Relaxed structures: HfZr4TiN6

In HfZr4TiN6, one Zr atom in 16 (site 1 of 4) was replaced by Mo or Sn. All runs used one cell of 48 atoms, in which the atoms and the lattice relaxed.

HfZr4TiN6 (P3m1), relaxed in r2SCAN:
{"group": "P3m1", "cell": {"a": 3.201, "c": 15.659}, "sites": [["Hf", "1b", "1/3", "2/3", 0.9247], ["N", "1a", 0, 0, 0.0046], ["N", "1a", 0, 0, 0.4982], ["N", "1b", "1/3", "2/3", 0.1569], ["N", "1b", "1/3", "2/3", 0.669], ["N", "1c", "2/3", "1/3", 0.3271], ["N", "1c", "2/3", "1/3", 0.8435], ["Ti", "1c", "2/3", "1/3", 0.0844], ["Zr", "1a", 0, 0, 0.2405], ["Zr", "1a", 0, 0, 0.754], ["Zr", "1b", "1/3", "2/3", 0.4134], ["Zr", "1c", "2/3", "1/3", 0.5837]]}

HfZr4TiN6 (P3m1), relaxed in PBEsol:
{"group": "P3m1", "cell": {"a": 3.178, "c": 15.546}, "sites": [["Hf", "1a", 0, 0, 0.0752], ["N", "1a", 0, 0, 0.3309], ["N", "1a", 0, 0, 0.8433], ["N", "1b", "1/3", "2/3", 0.1573], ["N", "1b", "1/3", "2/3", 0.673], ["N", "1c", "2/3", "1/3", 0.5018], ["N", "1c", "2/3", "1/3", 0.9943], ["Ti", "1b", "1/3", "2/3", 0.9161], ["Zr", "1a", 0, 0, 0.5867], ["Zr", "1b", "1/3", "2/3", 0.4162], ["Zr", "1c", "2/3", "1/3", 0.246], ["Zr", "1c", "2/3", "1/3", 0.7591]]}

HfZr4TiN6 (P3m1), relaxed in r2SCAN+rVV10+SOC:
{"group": "P3m1", "cell": {"a": 3.194, "c": 15.626}, "sites": [["Hf", "1a", 0, 0, 0.0753], ["N", "1a", 0, 0, 0.3309], ["N", "1a", 0, 0, 0.8433], ["N", "1b", "1/3", "2/3", 0.5018], ["N", "1b", "1/3", "2/3", 0.9953], ["N", "1c", "2/3", "1/3", 0.1565], ["N", "1c", "2/3", "1/3", 0.673], ["Ti", "1c", "2/3", "1/3", 0.9157], ["Zr", "1a", 0, 0, 0.5866], ["Zr", "1b", "1/3", "2/3", 0.2459], ["Zr", "1b", "1/3", "2/3", 0.7595], ["Zr", "1c", "2/3", "1/3", 0.4162]]}

HfZr4TiN6 (P3m1), relaxed in HSE06:
{"group": "P3m1", "cell": {"a": 3.186, "c": 15.576}, "sites": [["Hf", "1b", "1/3", "2/3", 0.0753], ["N", "1a", 0, 0, 0.502], ["N", "1a", 0, 0, 0.9944], ["N", "1b", "1/3", "2/3", 0.3312], ["N", "1b", "1/3", "2/3", 0.8433], ["N", "1c", "2/3", "1/3", 0.1571], ["N", "1c", "2/3", "1/3", 0.6728], ["Ti", "1c", "2/3", "1/3", 0.9149], ["Zr", "1a", 0, 0, 0.2463], ["Zr", "1a", 0, 0, 0.7596], ["Zr", "1b", "1/3", "2/3", 0.5865], ["Zr", "1c", "2/3", "1/3", 0.4165]]}

HfZr4TiN6 (P3m1), relaxed in HISS:
{"group": "P3m1", "cell": {"a": 3.181, "c": 15.54}, "sites": [["Hf", "1a", 0, 0, 0.0752], ["N", "1a", 0, 0, 0.3313], ["N", "1a", 0, 0, 0.8433], ["N", "1b", "1/3", "2/3", 0.1568], ["N", "1b", "1/3", "2/3", 0.6729], ["N", "1c", "2/3", "1/3", 0.5021], ["N", "1c", "2/3", "1/3", 0.9946], ["Ti", "1b", "1/3", "2/3", 0.9148], ["Zr", "1a", 0, 0, 0.5865], ["Zr", "1b", "1/3", "2/3", 0.4165], ["Zr", "1c", "2/3", "1/3", 0.2462], ["Zr", "1c", "2/3", "1/3", 0.7599]]}

Mo substituting for Zr (site 1 of 4) in HfZr4TiN6 (P3m1), 1 in 16, relaxed in r2SCAN:
{"group": "P3m1", "cell": {"a": 6.389, "c": 15.613}, "sites": [["Hf", "1c", "2/3", "1/3", 0.9266], ["Hf", "3d", 0.1666, 0.3333, 0.9245], ["Mo", "1a", 0, 0, 0.2415], ["N", "1a", 0, 0, 0.0058], ["N", "1a", 0, 0, 0.497], ["N", "1b", "1/3", "2/3", 0.3266], ["N", "1b", "1/3", "2/3", 0.8431], ["N", "1c", "2/3", "1/3", 0.1581], ["N", "1c", "2/3", "1/3", 0.6693], ["N", "3d", 0.0012, 0.5006, 0.4963], ["N", "3d", 0.1669, 0.3338, 0.6688], ["N", "3d", 0.1682, 0.3364, 0.1572], ["N", "3d", 0.3358, 0.1679, 0.8434], ["N", "3d", 0.3389, 0.1694, 0.3266], ["N", "3d", 0.5002, 0.0004, 0.0063], ["Ti", "1b", "1/3", "2/3", 0.079], ["Ti", "3d", 0.3198, 0.1599, 0.0886], ["Zr", "1a", 0, 0, 0.7544], ["Zr", "1b", "1/3", "2/3", 0.583], ["Zr", "1c", "2/3", "1/3", 0.4148], ["Zr", "3d", 0.0006, 0.5003, 0.2405], ["Zr", "3d", 0.0008, 0.5004, 0.7542], ["Zr", "3d", 0.165, 0.3299, 0.4108], ["Zr", "3d", 0.3326, 0.1663, 0.5829]]}

Mo substituting for Zr (site 1 of 4) in HfZr4TiN6 (P3m1), 1 in 16, relaxed in PBEsol:
{"group": "P3m1", "cell": {"a": 6.341, "c": 15.503}, "sites": [["Hf", "1c", "2/3", "1/3", 0.9264], ["Hf", "3d", 0.1667, 0.3333, 0.9248], ["Mo", "1a", 0, 0, 0.2427], ["N", "1a", 0, 0, 0.0066], ["N", "1a", 0, 0, 0.497], ["N", "1b", "1/3", "2/3", 0.3265], ["N", "1b", "1/3", "2/3", 0.8425], ["N", "1c", "2/3", "1/3", 0.1574], ["N", "1c", "2/3", "1/3", 0.6692], ["N", "3d", 0.0006, 0.5003, 0.4964], ["N", "3d", 0.1664, 0.3328, 0.1576], ["N", "3d", 0.1669, 0.3338, 0.6688], ["N", "3d", 0.3352, 0.1676, 0.8429], ["N", "3d", 0.3364, 0.1682, 0.326], ["N", "3d", 0.5002, 0.0004, 0.0075], ["Ti", "1b", "1/3", "2/3", 0.08], ["Ti", "3d", 0.3217, 0.1609, 0.0877], ["Zr", "1a", 0, 0, 0.7543], ["Zr", "1b", "1/3", "2/3", 0.583], ["Zr", "1c", "2/3", "1/3", 0.4138], ["Zr", "3d", 0.0004, 0.5002, 0.7541], ["Zr", "3d", 0.0008, 0.5004, 0.2407], ["Zr", "3d", 0.1652, 0.3305, 0.4108], ["Zr", "3d", 0.3328, 0.1664, 0.5829]]}

Mo substituting for Zr (site 1 of 4) in HfZr4TiN6 (P3m1), 1 in 16, relaxed in r2SCAN+rVV10+SOC:
{"group": "P3m1", "cell": {"a": 6.374, "c": 15.581}, "sites": [["Hf", "1c", "2/3", "1/3", 0.9265], ["Hf", "3d", 0.1666, 0.3333, 0.9246], ["Mo", "1a", 0, 0, 0.242], ["N", "1a", 0, 0, 0.0058], ["N", "1a", 0, 0, 0.497], ["N", "1b", "1/3", "2/3", 0.3265], ["N", "1b", "1/3", "2/3", 0.8432], ["N", "1c", "2/3", "1/3", 0.1578], ["N", "1c", "2/3", "1/3", 0.6693], ["N", "3d", 0.0012, 0.5006, 0.4963], ["N", "3d", 0.1669, 0.3338, 0.6689], ["N", "3d", 0.168, 0.3359, 0.157], ["N", "3d", 0.3357, 0.1678, 0.8435], ["N", "3d", 0.339, 0.1695, 0.3266], ["N", "3d", 0.5004, 0.0007, 0.0065], ["Ti", "1b", "1/3", "2/3", 0.0792], ["Ti", "3d", 0.3203, 0.1602, 0.0883], ["Zr", "1a", 0, 0, 0.7545], ["Zr", "1b", "1/3", "2/3", 0.5831], ["Zr", "1c", "2/3", "1/3", 0.4146], ["Zr", "3d", 0.0006, 0.5003, 0.2404], ["Zr", "3d", 0.0008, 0.5004, 0.7543], ["Zr", "3d", 0.1649, 0.3299, 0.4108], ["Zr", "3d", 0.3327, 0.1663, 0.583]]}

Mo substituting for Zr (site 1 of 4) in HfZr4TiN6 (P3m1), 1 in 16, relaxed in HSE06:
{"group": "P3m1", "cell": {"a": 6.361, "c": 15.528}, "sites": [["Hf", "1c", "2/3", "1/3", 0.9268], ["Hf", "3d", 0.1666, 0.3332, 0.9236], ["Mo", "1a", 0, 0, 0.2364], ["N", "1a", 0, 0, 0.0069], ["N", "1a", 0, 0, 0.497], ["N", "1b", "1/3", "2/3", 0.327], ["N", "1b", "1/3", "2/3", 0.8427], ["N", "1c", "2/3", "1/3", 0.1582], ["N", "1c", "2/3", "1/3", 0.6691], ["N", "3d", 0.0003, 0.5001, 0.0074], ["N", "3d", 0.0016, 0.5008, 0.4963], ["N", "3d", 0.1669, 0.3339, 0.6686], ["N", "3d", 0.1705, 0.341, 0.1565], ["N", "3d", 0.3363, 0.1682, 0.3263], ["N", "3d", 0.3369, 0.1685, 0.8429], ["Ti", "1b", "1/3", "2/3", 0.0799], ["Ti", "3d", 0.3166, 0.1583, 0.0903], ["Zr", "1a", 0, 0, 0.7544], ["Zr", "1b", "1/3", "2/3", 0.5826], ["Zr", "1c", "2/3", "1/3", 0.4155], ["Zr", "3d", 0.0004, 0.5002, 0.2412], ["Zr", "3d", 0.0017, 0.5009, 0.7546], ["Zr", "3d", 0.1653, 0.3306, 0.4114], ["Zr", "3d", 0.3328, 0.1664, 0.5821]]}

Mo substituting for Zr (site 1 of 4) in HfZr4TiN6 (P3m1), 1 in 16, relaxed in HISS:
{"group": "P3m1", "cell": {"a": 6.351, "c": 15.495}, "sites": [["Hf", "1c", "2/3", "1/3", 0.9258], ["Hf", "3d", 0.167, 0.334, 0.9258], ["Mo", "1a", 0, 0, 0.2535], ["N", "1a", 0, 0, 0.0055], ["N", "1a", 0, 0, 0.4964], ["N", "1b", "1/3", "2/3", 0.3265], ["N", "1b", "1/3", "2/3", 0.8418], ["N", "1c", "2/3", "1/3", 0.1579], ["N", "1c", "2/3", "1/3", 0.6692], ["N", "3d", 0.0013, 0.5007, 0.4954], ["N", "3d", 0.1659, 0.3318, 0.1583], ["N", "3d", 0.1674, 0.3348, 0.6686], ["N", "3d", 0.3355, 0.1678, 0.8423], ["N", "3d", 0.349, 0.1745, 0.3284], ["N", "3d", 0.501, 0.0019, 0.0076], ["Ti", "1b", "1/3", "2/3", 0.0772], ["Ti", "3d", 0.3189, 0.1594, 0.0876], ["Zr", "1a", 0, 0, 0.7538], ["Zr", "1b", "1/3", "2/3", 0.5834], ["Zr", "1c", "2/3", "1/3", 0.4138], ["Zr", "3d", 0.0004, 0.5002, 0.7527], ["Zr", "3d", 0.0012, 0.5006, 0.2394], ["Zr", "3d", 0.1632, 0.3265, 0.4087], ["Zr", "3d", 0.3315, 0.1657, 0.5837]]}

Sn substituting for Zr (site 1 of 4) in HfZr4TiN6 (P3m1), 1 in 16, relaxed in r2SCAN:
{"group": "P3m1", "cell": {"a": 6.412, "c": 15.681}, "sites": [["Hf", "1c", "2/3", "1/3", 0.9252], ["Hf", "3d", 0.1672, 0.3344, 0.9245], ["N", "1a", 0, 0, 0.0037], ["N", "1a", 0, 0, 0.4986], ["N", "1b", "1/3", "2/3", 0.3263], ["N", "1b", "1/3", "2/3", 0.8419], ["N", "1c", "2/3", "1/3", 0.158], ["N", "1c", "2/3", "1/3", 0.6697], ["N", "3d", 0.0019, 0.501, 0.0046], ["N", "3d", 0.164, 0.3281, 0.1585], ["N", "3d", 0.1667, 0.3334, 0.6695], ["N", "3d", 0.3266, 0.1633, 0.3267], ["N", "3d", 0.3323, 0.1661, 0.8426], ["N", "3d", 0.5015, 0.003, 0.4994], ["Sn", "1a", 0, 0, 0.2403], ["Ti", "1b", "1/3", "2/3", 0.0778], ["Ti", "3d", 0.3482, 0.1741, 0.0817], ["Zr", "1a", 0, 0, 0.7541], ["Zr", "1b", "1/3", "2/3", 0.5823], ["Zr", "1c", "2/3", "1/3", 0.417], ["Zr", "3d", 0.1687, 0.3373, 0.4147], ["Zr", "3d", 0.3347, 0.1674, 0.5846], ["Zr", "3d", 0.5, 0.0001, 0.7538], ["Zr", "3d", 0.5005, 0.0009, 0.241]]}

Sn substituting for Zr (site 1 of 4) in HfZr4TiN6 (P3m1), 1 in 16, relaxed in PBEsol:
{"group": "P3m1", "cell": {"a": 6.371, "c": 15.58}, "sites": [["Hf", "1c", "2/3", "1/3", 0.9248], ["Hf", "3d", 0.1671, 0.3342, 0.9242], ["N", "1a", 0, 0, 0.005], ["N", "1a", 0, 0, 0.4989], ["N", "1b", "1/3", "2/3", 0.3267], ["N", "1b", "1/3", "2/3", 0.8413], ["N", "1c", "2/3", "1/3", 0.1576], ["N", "1c", "2/3", "1/3", 0.6699], ["N", "3d", 0.0016, 0.5008, 0.0051], ["N", "3d", 0.1663, 0.3327, 0.1569], ["N", "3d", 0.1668, 0.3335, 0.6695], ["N", "3d", 0.3309, 0.1654, 0.3281], ["N", "3d", 0.3324, 0.1662, 0.8419], ["N", "3d", 0.501, 0.0019, 0.4996], ["Sn", "1a", 0, 0, 0.2397], ["Ti", "1b", "1/3", "2/3", 0.0778], ["Ti", "3d", 0.3474, 0.1737, 0.0812], ["Zr", "1a", 0, 0, 0.754], ["Zr", "1b", "1/3", "2/3", 0.583], ["Zr", "1c", "2/3", "1/3", 0.4174], ["Zr", "3d", 0.1682, 0.3365, 0.4148], ["Zr", "3d", 0.3344, 0.1672, 0.5847], ["Zr", "3d", 0.5, 0.0001, 0.7539], ["Zr", "3d", 0.5004, 0.0009, 0.2414]]}

Sn substituting for Zr (site 1 of 4) in HfZr4TiN6 (P3m1), 1 in 16, relaxed in r2SCAN+rVV10+SOC:
{"group": "P3m1", "cell": {"a": 6.398, "c": 15.65}, "sites": [["Hf", "1c", "2/3", "1/3", 0.9251], ["Hf", "3d", 0.1672, 0.3345, 0.9246], ["N", "1a", 0, 0, 0.0039], ["N", "1a", 0, 0, 0.4986], ["N", "1b", "1/3", "2/3", 0.3263], ["N", "1b", "1/3", "2/3", 0.8421], ["N", "1c", "2/3", "1/3", 0.1578], ["N", "1c", "2/3", "1/3", 0.6698], ["N", "3d", 0.0018, 0.5009, 0.0046], ["N", "3d", 0.1638, 0.3276, 0.1583], ["N", "3d", 0.1667, 0.3333, 0.6695], ["N", "3d", 0.3264, 0.1632, 0.3266], ["N", "3d", 0.3323, 0.1661, 0.8427], ["N", "3d", 0.5015, 0.0029, 0.4995], ["Sn", "1a", 0, 0, 0.2402], ["Ti", "1b", "1/3", "2/3", 0.078], ["Ti", "3d", 0.3475, 0.1737, 0.0816], ["Zr", "1a", 0, 0, 0.7543], ["Zr", "1b", "1/3", "2/3", 0.5824], ["Zr", "1c", "2/3", "1/3", 0.4167], ["Zr", "3d", 0.1687, 0.3374, 0.4147], ["Zr", "3d", 0.3347, 0.1674, 0.5846], ["Zr", "3d", 0.5, 0.0001, 0.754], ["Zr", "3d", 0.5004, 0.0008, 0.241]]}

Sn substituting for Zr (site 1 of 4) in HfZr4TiN6 (P3m1), 1 in 16, relaxed in HSE06:
{"group": "P3m1", "cell": {"a": 6.383, "c": 15.608}, "sites": [["Hf", "1c", "2/3", "1/3", 0.9254], ["Hf", "3d", 0.1674, 0.3348, 0.9246], ["N", "1a", 0, 0, 0.0045], ["N", "1a", 0, 0, 0.4984], ["N", "1b", "1/3", "2/3", 0.3263], ["N", "1b", "1/3", "2/3", 0.8414], ["N", "1c", "2/3", "1/3", 0.1583], ["N", "1c", "2/3", "1/3", 0.6694], ["N", "3d", 0.002, 0.501, 0.0054], ["N", "3d", 0.1631, 0.3261, 0.159], ["N", "3d", 0.1665, 0.3331, 0.6692], ["N", "3d", 0.3241, 0.162, 0.3262], ["N", "3d", 0.3318, 0.1659, 0.8419], ["N", "3d", 0.5016, 0.0032, 0.4994], ["Sn", "1a", 0, 0, 0.2406], ["Ti", "1b", "1/3", "2/3", 0.0778], ["Ti", "3d", 0.3508, 0.1754, 0.0825], ["Zr", "1a", 0, 0, 0.7539], ["Zr", "1b", "1/3", "2/3", 0.5817], ["Zr", "1c", "2/3", "1/3", 0.4169], ["Zr", "3d", 0, 0.5, 0.7535], ["Zr", "3d", 0.1688, 0.3375, 0.4148], ["Zr", "3d", 0.3352, 0.1676, 0.5843], ["Zr", "3d", 0.5011, 0.0021, 0.241]]}

Sn substituting for Zr (site 1 of 4) in HfZr4TiN6 (P3m1), 1 in 16, relaxed in HISS:
{"group": "P3m1", "cell": {"a": 6.366, "c": 15.561}, "sites": [["Hf", "1c", "2/3", "1/3", 0.9252], ["Hf", "3d", 0.1675, 0.3351, 0.9252], ["N", "1a", 0, 0, 0.0044], ["N", "1a", 0, 0, 0.4981], ["N", "1b", "1/3", "2/3", 0.3259], ["N", "1b", "1/3", "2/3", 0.8418], ["N", "1c", "2/3", "1/3", 0.1587], ["N", "1c", "2/3", "1/3", 0.6692], ["N", "3d", 0.0007, 0.5004, 0.0056], ["N", "3d", 0.1618, 0.3235, 0.1598], ["N", "3d", 0.1663, 0.3325, 0.6692], ["N", "3d", 0.3214, 0.1607, 0.3251], ["N", "3d", 0.3317, 0.1658, 0.8422], ["N", "3d", 0.5017, 0.0034, 0.4992], ["Sn", "1a", 0, 0, 0.2405], ["Ti", "1b", "1/3", "2/3", 0.0781], ["Ti", "3d", 0.3516, 0.1758, 0.083], ["Zr", "1a", 0, 0, 0.7542], ["Zr", "1b", "1/3", "2/3", 0.5815], ["Zr", "1c", "2/3", "1/3", 0.4161], ["Zr", "3d", 0.0002, 0.5001, 0.7535], ["Zr", "3d", 0.1689, 0.3379, 0.4147], ["Zr", "3d", 0.3352, 0.1676, 0.5841], ["Zr", "3d", 0.5011, 0.0022, 0.2407]]}
